CsRbK2Au2Sb2 (Pm)

This crystal was modelled from RbKAuSb (Ama2) by replacing 50% of the Rb by Cs in an ordered pattern.

The geometry is from r2SCAN (our DFT code, 500 eV cutoff) under symmetry constraints. Single-point runs followed with the hybrid HSE06 (VASP). Values from PBEsol (our DFT code) and the machine-learned potential MACE-MPA-0 follow a separate relaxation.

Computing times, on virtual CPUs of a shared Intel Xeon server
Method | k-points | One run
r2SCAN (our DFT code) | 4×4×4 | 2.9 min on 2 CPUs
PBEsol (our DFT code) | 4×4×4 | 2.9 min on 1 CPU
TPSS (VASP) | 4×4×4 | not given
r2SCAN-L (VASP) | 4×4×4 | not given
N12-SX (VASP) | 2×2×2 | not given
HSE06 (VASP) | 2×2×2 | not given
MACE-MPA-0 | n/a | under 1 s on 1 CPU
One run is the wall time to compute the 8-atom cell from scratch, at fixed geometry with those k-points, plus any analysis of its bands, orbitals and charges, which differs between methods.

Spin-orbit coupling is left out of the properties listed below, though the crystal holds Sb.

The crystal is monoclinic (Pm). Its primitive cell in JSON:
{"lattice_angstrom": [[6.9141, 0.0, 0.0], [0.0, 3.7649, 5.3782], [0.0, -4.1111, 5.6294]], "species": ["K", "K", "Cs", "Rb", "Sb", "Sb", "Au", "Au"], "fractional": [[0.25, 0.5007, 0.855], [0.75, 0.8244, 0.4786], [0.25, 0.8394, 0.1808], [0.75, 0.1647, 0.8065], [0.25, 0.0943, 0.5991], [0.75, 0.5748, 0.0645], [0.9969, 0.3166, 0.3234], [0.5031, 0.3166, 0.3234]]}

At 0 K, r2SCAN finds no imaginary vibration at the zone centre.

Property | Method and value
Band gap (eV) | r2SCAN gives 1.32, HSE06 gives 1.59, PBEsol gives 1.03
Formation energy (eV/atom) | r2SCAN gives −0.608, PBEsol gives −0.464, MACE-MPA-0 gives −0.501
Volume per atom (Å³) | r2SCAN gives 37.43, PBEsol gives 35.81, MACE-MPA-0 gives 38.14
Mean static permittivity | r2SCAN gives 12.0
Bulk modulus (GPa) | PBEsol gives 17, MACE-MPA-0 gives 18
Harmonic-mean electron mass (m_e) | r2SCAN gives 0.444, PBEsol gives 0.399
Mean electronic permittivity | r2SCAN gives 6.57

In r2SCAN the gap is nearly direct.